Relaxed structures: Sr2AlNbO6

One point defect at a time was put into Sr2AlNbO6: O vacancy (site 2 of 2); Al vacancy; Sr vacancy. The perfect cell has 40 atoms. Its lattice was held, and the atoms relaxed.

A neutral O vacancy (site 2 of 2) in Sr2AlNbO6 (I4/m), 40-atom cell, relaxed in PBEsol:
39
Lattice="5.4862 -5.4862 0 -5.4862 -5.4862 0 0 -5.4862 -7.7741" pbc="T T T"
O -0.014 -10.988 -5.864
O 0.028 -5.46 -5.867
Sr -0.006 -13.705 -5.821
Sr -2.732 -10.98 -5.817
Sr 2.747 -10.956 -5.832
O -2.785 -8.272 -5.817
Sr 0.019 -8.226 -5.828
O 2.748 -8.227 -5.795
Nb 0.005 -10.969 -3.881
O -4.045 -9.62 -3.863
O 1.441 -9.62 -3.911
O -1.356 -9.537 -3.892
O 4.13 -9.537 -3.882
Al -2.745 -8.233 -3.891
Al 2.741 -8.233 -3.883
O -4.134 -6.929 -3.888
O 1.352 -6.929 -3.886
O -1.445 -6.848 -3.938
Nb 0.005 -5.483 -3.893
O 4.041 -6.848 -3.836
O 2.702 -8.272 -1.957
O -2.739 -8.227 -1.979
Sr -0.006 -8.219 -1.953
Sr -2.732 -5.494 -1.957
O 0.028 -10.946 -1.907
O -0.014 -5.502 -1.91
Sr 2.747 -5.47 -1.942
Sr 0.019 -2.74 -1.946
Nb -2.732 -8.219 0
O -1.308 -6.869 0
O -4.096 -6.79 0
O 1.367 -6.841 0
Al -5.449 -5.452 0
Al -0.007 -5.495 0
O -1.422 -4.191 0
O 4.12 -4.165 0
O 1.3 -4.12 0
Nb -2.727 -2.733 0
O -1.289 -1.362 0

A neutral Al vacancy in Sr2AlNbO6 (I4/m), 40-atom cell, spin-polarized, relaxed in PBEsol:
{"group": "I4/m", "cell": {"a": 7.759, "c": 15.548}, "sites": [["Al", "2b", 0, 0, 0.5], ["Al", "4d", 0, 0.5, 0.25], ["Nb", "4c", 0, 0.5, 0], ["Nb", "4e", 0, 0, 0.2545], ["O", "4e", 0, 0, 0.1326], ["O", "4e", 0, 0, 0.3815], ["O", "8g", 0, 0.5, 0.128], ["O", "8h", 0.002, 0.2539, 0], ["O", "8h", 0.0022, 0.2452, 0.5], ["O", "16i", 0.0026, 0.7441, 0.2534], ["Sr", "16i", 0.24, 0.7598, 0.1221]]}

A neutral Sr vacancy in Sr2AlNbO6 (I4/m), 40-atom cell, relaxed in PBEsol:
{"group": "I-4", "cell": {"a": 7.759, "c": 15.548}, "sites": [["Al", "8g", 0.2497, 0.2503, 0.3751], ["Nb", "8g", 0.2433, 0.7433, 0.872], ["O", "8g", 0.0032, 0.2512, 0.3757], ["O", "8g", 0.0032, 0.7492, 0.1243], ["O", "8g", 0.0059, 0.2438, 0.8777], ["O", "8g", 0.0059, 0.7565, 0.6223], ["O", "8g", 0.2435, 0.2565, 0.2528], ["O", "8g", 0.2491, 0.2509, 0.4983], ["Sr", "2a", 0, 0, 0], ["Sr", "2b", 0, 0, 0.5], ["Sr", "2c", 0, 0.5, 0.25], ["Sr", "4e", 0, 0, 0.25], ["Sr", "4f", 0, 0.5, 0.0021]]}
